Relaxed structures: Mn3Zn2Ga2

One point defect at a time was put into Mn3Zn2Ga2: Ga vacancy; He interstitial. The perfect cell has 28 atoms. Its lattice was held, and the atoms relaxed.

A neutral Ga vacancy in Mn3Zn2Ga2 (C2/m), 28-atom cell, spin-polarized, relaxed in PBEsol:
27
Lattice="0.0035 3.4978 -5.8755 0.0035 -3.4978 -5.8755 -8.9519 0 -0.9192" pbc="T T T"
Mn -8.939 0 -12.665
Zn -6.493 0 -11.616
Ga -3.76 0 -10.182
Mn -1.279 0 -9.381
Mn -7.801 0 -9.276
Mn -3.204 -1.943 -8.726
Mn -3.204 1.943 -8.726
Ga -0.669 -1.715 -7.619
Ga -0.669 1.715 -7.619
Zn -6.935 -1.596 -7.51
Zn -6.935 1.596 -7.51
Zn -2.83 0 -7.141
Mn -8.884 0 -6.826
Mn -4.457 -1.951 -6.279
Mn -4.457 1.951 -6.279
Zn -6.289 0 -5.642
Zn -1.892 -1.657 -5.213
Zn -1.892 1.657 -5.213
Ga -8.277 -1.709 -5.056
Ga -8.277 1.709 -5.056
Ga -3.896 0 -4.698
Mn -5.718 -1.88 -3.933
Mn -5.718 1.88 -3.933
Mn -1.16 0 -3.452
Mn -7.69 0 -3.26
Ga -5.245 0 -2.279
Zn -2.462 0 -1.002

A neutral He interstitial in Mn3Zn2Ga2 (C2/m), 28-atom cell, spin-polarized, relaxed in PBEsol:
29
Lattice="0.0035 3.4978 -5.8755 0.0035 -3.4978 -5.8755 -8.9519 0 -0.9192" pbc="T T T"
Mn -0.067 0.008 -11.733
Zn -6.497 -0.002 -11.591
Ga -3.858 -0.008 -10.357
Mn -7.999 -0.014 -9.3
Mn -1.34 0.002 -9.344
He -6.391 0.066 -9.049
Mn -3.273 -1.84 -8.725
Mn -3.281 1.828 -8.728
Ga -4.682 -0.013 -7.82
Ga -0.737 -1.803 -7.656
Ga -0.725 1.797 -7.65
Zn -7.146 -1.744 -7.487
Zn -7.167 1.759 -7.474
Zn -2.456 0.003 -6.936
Mn -4.52 -1.887 -6.272
Mn -4.526 1.874 -6.279
Mn -0.036 -0.011 -5.948
Zn -6.405 0.006 -5.814
Zn -1.941 -1.776 -5.213
Zn -1.932 1.769 -5.209
Ga -8.364 -1.708 -5.092
Ga -8.378 1.702 -5.098
Ga -3.816 0 -4.653
Mn -5.764 -1.622 -3.993
Mn -5.766 1.634 -3.98
Mn -1.306 -0.009 -3.524
Mn -7.783 0.004 -3.333
Ga -5.228 -0.004 -2.187
Zn -2.601 -0.009 -1.081
